Tetragonal GeZn3O4 from first principles

GeZn3O4 was built from CdZn3O4 (P4/mmm; itself made from ZnO by substitution) by replacing Cd by Ge.

We optimised the atoms and lattice with plane-wave PBEsol, keeping the symmetry. For comparison we relaxed it with the machine-learned potential MACE-MPA-0.

Computing times, on virtual CPUs of a shared Intel Xeon (Granite Rapids) server
Method | k-points | One run
PBEsol | 11×11×4 | 39 s on 1 CPU
r2SCAN | 11×11×4 | 46 s on 1 CPU
HSE06 | 6×6×2 | 72 s on 2 CPUs
MACE-MPA-0 | n/a | under 1 s on 1 CPU
One run is the wall time to compute the 8-atom cell from scratch, at fixed geometry with those k-points, plus any analysis of its bands, orbitals and charges, which differs between methods.

A machine-learned potential finds that this structure, once disturbed, distorts and gains at least 144 meV per atom. The density of states is a broadened average over interpolated bands, and can be 20% or more from the value at the Fermi level itself.

data_GeZn3O4
_symmetry_space_group_name_H-M 'P4/mmm'
_symmetry_Int_Tables_number 123
_cell_length_a 3.113
_cell_length_b 3.113
_cell_length_c 8.766
_cell_angle_alpha 90
_cell_angle_beta 90
_cell_angle_gamma 90
loop_
_atom_site_label
_atom_site_fract_x
_atom_site_fract_y
_atom_site_fract_z
O1 0 0 0.2642
O2 0.5 0.5 0.5
O3 0.5 0.5 0
Zn1 0.5 0.5 0.2636
Zn2 0 0 0.5
Ge1 0 0 0

At 0 K, PBEsol finds it unstable, with imaginary vibration at the zone centre (down to 223i cm⁻¹).

Property | Method and value
Formation energy (eV/atom) | PBEsol gives −1.129, MACE-MPA-0 gives −1.200
Volume per atom (Å³) | PBEsol gives 10.62, MACE-MPA-0 gives 11.20
Bulk modulus (GPa) | MACE-MPA-0 gives 141
Density of states at E_F (states/eV per atom) | PBEsol gives 0.07
Highest phonon at Γ (cm⁻¹) | PBEsol gives 468, MACE-MPA-0 gives 451

It has no band gap in PBEsol.